Computed properties of WRe2S4Se2 (P-6m2)

WRe2S4Se2 was derived from WMo2S4Se2 (P-6m2) by replacing Mo by Ta, then replacing Ta by Re.

We optimised the atoms and lattice with plane-wave r2SCAN+D3(BJ) in VASP, keeping the symmetry. We then ran the hybrid HSEsol (VASP) on the result. For comparison we relaxed it with rev-vdW-DF2 (VASP).

Computing times, on virtual CPUs of a shared Intel Xeon server
Method | k-points | One run
r2SCAN+D3(BJ) (VASP) | 11×11×2 | not given
r2SCAN+D3(BJ) (GPAW) | 11×11×2 | 3.4 min on 8 CPUs
rev-vdW-DF2 (VASP) | 11×11×2 | not given
r2SCAN+rVV10 (VASP) | 11×11×2 | not given
mBEEF (VASP) | 11×11×2 | not given
HSEsol (VASP) | 6×6×1 | not given
One run is the wall time to compute the 9-atom cell from scratch, at fixed geometry with those k-points, plus any analysis of its bands, orbitals and charges, which differs between methods.

A machine-learned potential finds that this structure, once disturbed, distorts and gains at least 55 meV per atom. r2SCAN+D3(BJ) tends to overstate a metal's moments. The formation energy's elemental references include the S8 molecule. HSEsol is HSE06's screened hybrid on PBEsol in place of PBE. The density of states is a broadened average over interpolated bands, and can be 20% or more from the value at the Fermi level itself. The spins were started parallel, and another order may lie lower. A review of the runs doubts the spin moment per atom from HSEsol (VASP), as a missing or small moment may come from starting with too little spin, or none.

The crystal is hexagonal, P-6m2 (No. 187), with a = 3.280 Å, c = 19.010 Å. Its sites are S 2i (2/3, 1/3, 0.2515), 2i (2/3, 1/3, 0.4049); Se 2g (0, 0, 0.0880); Re 2g (0, 0, 0.3282); W 1e (2/3, 1/3, 0).

Formation energy (eV/atom): r2SCAN+D3(BJ) gives −0.460, rev-vdW-DF2 gives −0.426
Spin moment per atom (μB): r2SCAN+D3(BJ) gives 0.13, HSEsol gives 0.00, rev-vdW-DF2 gives 0.08
Volume per atom (Å³): r2SCAN+D3(BJ) gives 19.68, rev-vdW-DF2 gives 19.68
Density of states at E_F (states/eV per atom): r2SCAN+D3(BJ) gives 0.44, rev-vdW-DF2 gives 0.66

It has no band gap in r2SCAN+D3(BJ), and the states at the Fermi level are mainly Re d. With 14×14×3 k-points in place of 11×11×2, r2SCAN+D3(BJ) gives a spin moment per atom of 0.16 μB. The hybrid HSE06+D3(BJ) in the program VASP has no result, as it failed a test of convergence.